Relaxed structures: BeZn2Se2Te

One point defect at a time was put into BeZn2Se2Te: Zn vacancy (next to 4 Se); Te vacancy; Zn-on-Te antisite. The perfect cell has 24 atoms. Its lattice was held, and the atoms relaxed.

A neutral Zn vacancy (next to 4 Se) in BeZn2Se2Te (P3m1), 24-atom cell, relaxed in r2SCAN:
{"group": "P3m1", "cell": {"a": 8.013, "c": 9.789}, "sites": [["Be", "1b", "1/3", "2/3", 0.3541], ["Be", "3d", 0.3325, 0.1662, 0.3579], ["Se", "1a", 0, 0, 0.8975], ["Se", "1b", "1/3", "2/3", 0.5779], ["Se", "3d", 0.0015, 0.5007, 0.9089], ["Se", "3d", 0.3257, 0.1628, 0.5774], ["Te", "1c", "2/3", "1/3", 0.2627], ["Te", "3d", 0.1671, 0.3342, 0.2628], ["Zn", "1c", "2/3", "1/3", 0.9901], ["Zn", "3d", 0.1609, 0.3218, 0.989], ["Zn", "3d", 0.504, 0.008, 0.6568]]}

A neutral Zn vacancy (next to 4 Se) in BeZn2Se2Te (P3m1), 24-atom cell, relaxed in PBEsol:
{"group": "P3m1", "cell": {"a": 7.958, "c": 9.722}, "sites": [["Be", "1b", "1/3", "2/3", 0.3528], ["Be", "3d", 0.3322, 0.1661, 0.3577], ["Se", "1a", 0, 0, 0.8936], ["Se", "1b", "1/3", "2/3", 0.5774], ["Se", "3d", 0.0014, 0.5007, 0.9089], ["Se", "3d", 0.3197, 0.1598, 0.5788], ["Te", "1c", "2/3", "1/3", 0.2647], ["Te", "3d", 0.1667, 0.3335, 0.263], ["Zn", "1c", "2/3", "1/3", 0.992], ["Zn", "3d", 0.1606, 0.3213, 0.9893], ["Zn", "3d", 0.5048, 0.0097, 0.6557]]}

A neutral Te vacancy in BeZn2Se2Te (P3m1), 24-atom cell, relaxed in r2SCAN:
23
Lattice="8.0125 0 0 -4.0063 6.939 0 0 0 9.7885" pbc="T T T"
Zn -3.327 6.541 1.132
Te 4.017 0.035 2.483
Te 5.979 3.434 2.483
Te 2.013 3.457 2.498
Be -2.12 5.844 3.103
Be 4.007 2.307 3.457
Be -0.027 2.747 3.534
Be 1.608 5.579 3.534
Se -2.134 5.852 5.415
Se -0.056 2.326 5.623
Se 1.958 5.815 5.623
Se 3.945 2.342 5.666
Zn -0.139 4.7 6.401
Zn 1.951 1.132 6.509
Zn 5.926 1.199 6.546
Zn 3.997 4.674 6.509
Se -0.044 4.645 8.835
Se 6.189 1.047 8.927
Se 1.925 1.086 8.96
Se 4.023 4.72 8.96
Zn 4.075 0.104 9.543
Zn 5.948 3.348 9.543
Zn 2.02 3.454 9.525

A neutral Te vacancy in BeZn2Se2Te (P3m1), 24-atom cell, relaxed in PBEsol:
23
Lattice="7.9577 0 0 -3.9788 6.8915 0 0 0 9.722" pbc="T T T"
Zn -3.32 6.505 1.135
Te 3.975 0.037 2.462
Te 2.007 3.429 2.47
Te 5.929 3.421 2.462
Be -2.107 5.804 3.095
Be 3.977 2.292 3.428
Be -0.025 2.719 3.496
Be 1.606 5.544 3.496
Se -2.116 5.81 5.376
Se -0.056 2.303 5.584
Se 3.919 2.325 5.632
Se 1.951 5.779 5.584
Zn -0.131 4.664 6.345
Zn 1.939 1.124 6.466
Zn 5.888 1.189 6.513
Zn 3.969 4.641 6.466
Se -0.046 4.615 8.774
Se 6.175 1.023 8.889
Se 1.895 1.07 8.907
Se 3.994 4.707 8.907
Zn 4.046 0.107 9.477
Zn 5.904 3.324 9.477
Zn 2.006 3.43 9.458

A neutral Zn-on-Te antisite in BeZn2Se2Te (P3m1), 24-atom cell, relaxed in r2SCAN:
{"group": "P3m1", "cell": {"a": 8.013, "c": 9.789}, "sites": [["Be", "1c", "2/3", "1/3", 0.3499], ["Be", "3d", 0.1773, 0.3545, 0.352], ["Se", "1b", "1/3", "2/3", 0.9149], ["Se", "1c", "2/3", "1/3", 0.5743], ["Se", "3d", 0.1672, 0.3343, 0.5735], ["Se", "3d", 0.3313, 0.1657, 0.9078], ["Te", "3d", 0.5016, 0.0033, 0.2606], ["Zn", "1a", 0, 0, 0.0079], ["Zn", "1a", 0, 0, 0.2581], ["Zn", "1b", "1/3", "2/3", 0.6663], ["Zn", "3d", 0.3341, 0.167, 0.6587], ["Zn", "3d", 0.5018, 0.0037, 0.9902]]}

A neutral Zn-on-Te antisite in BeZn2Se2Te (P3m1), 24-atom cell, relaxed in PBEsol:
{"group": "P3m1", "cell": {"a": 7.958, "c": 9.722}, "sites": [["Be", "1a", 0, 0, 0.3501], ["Be", "3d", 0.5087, 0.0175, 0.3484], ["Se", "1a", 0, 0, 0.5758], ["Se", "1c", "2/3", "1/3", 0.9143], ["Se", "3d", 0.1682, 0.3363, 0.9096], ["Se", "3d", 0.5001, 0.0002, 0.5713], ["Te", "3d", 0.3294, 0.1647, 0.2608], ["Zn", "1b", "1/3", "2/3", 0.0088], ["Zn", "1b", "1/3", "2/3", 0.2655], ["Zn", "1c", "2/3", "1/3", 0.6643], ["Zn", "3d", 0.167, 0.3339, 0.6589], ["Zn", "3d", 0.3303, 0.1651, 0.9914]]}
